Crystal record: CdHg3Te4 (Pmn21)

The starting structure is a calculated one from the Alexandria database (agm003556343).

How was it computed?
r2SCAN: meta-GGA DFT (VASP), gave the structure
HSE06: hybrid DFT (VASP), at the r2SCAN geometry
PBEsol: plane-wave DFT (VASP), relaxed for itself

Computing times, on virtual CPUs of a shared Intel Xeon server
Method | k-points | One run
r2SCAN (VASP) | 3×4×4 | not given
r2SCAN (GPAW) | 3×4×4 | 22 min on 8 CPUs
PBEsol (VASP) | 3×4×4 | not given
HSE06 (VASP) | 2×2×2 | not given
SCAN0 (VASP) | 2×2×2 | not given
One run is the wall time to compute the 16-atom cell from scratch, at fixed geometry with those k-points, plus any analysis of its bands, orbitals and charges, which differs between methods.

Spin-orbit coupling is left out of the properties listed below, though the crystal holds Hg and Te.

Where are the atoms?
The crystal is orthorhombic (Pmn21). Its primitive cell in extended XYZ format, in Å:
16
Lattice="9.2872 0 0 0 8.0332 0 0 0 7.6249" pbc="T T T"
Cd 0 1.339 3.815
Cd 4.644 6.694 0.003
Te 0 6.695 2.861
Te 4.644 1.338 6.674
Te 0 1.344 6.664
Te 4.644 6.69 2.851
Te 2.321 2.673 2.862
Te 2.323 5.36 6.674
Te 6.966 2.673 2.862
Te 6.964 5.36 6.674
Hg 0 6.699 0.01
Hg 4.644 1.334 3.822
Hg 2.322 5.352 3.822
Hg 2.321 2.681 0.009
Hg 6.965 5.352 3.822
Hg 6.966 2.681 0.009

What is known of its stability?
At 0 K, the machine-learned potential PET-MAD-S 1.6 finds no imaginary vibration in a supercell of 64 atoms.

What does the calculation predict?
Method | Band gap (eV) | Formation energy (eV/atom) | Volume per atom (Å³)
r2SCAN | 0.00 | −0.277 | 35.55
HSE06 | 0.32 | n/a | n/a
PBEsol | 0.00 | −0.193 | 34.55

It has no band gap in r2SCAN. SCAN0 typically makes a semiconductor's gap 0.7 eV too wide. The hybrid SCAN0 in the program VASP disagrees on the band gap, giving 0.85 eV.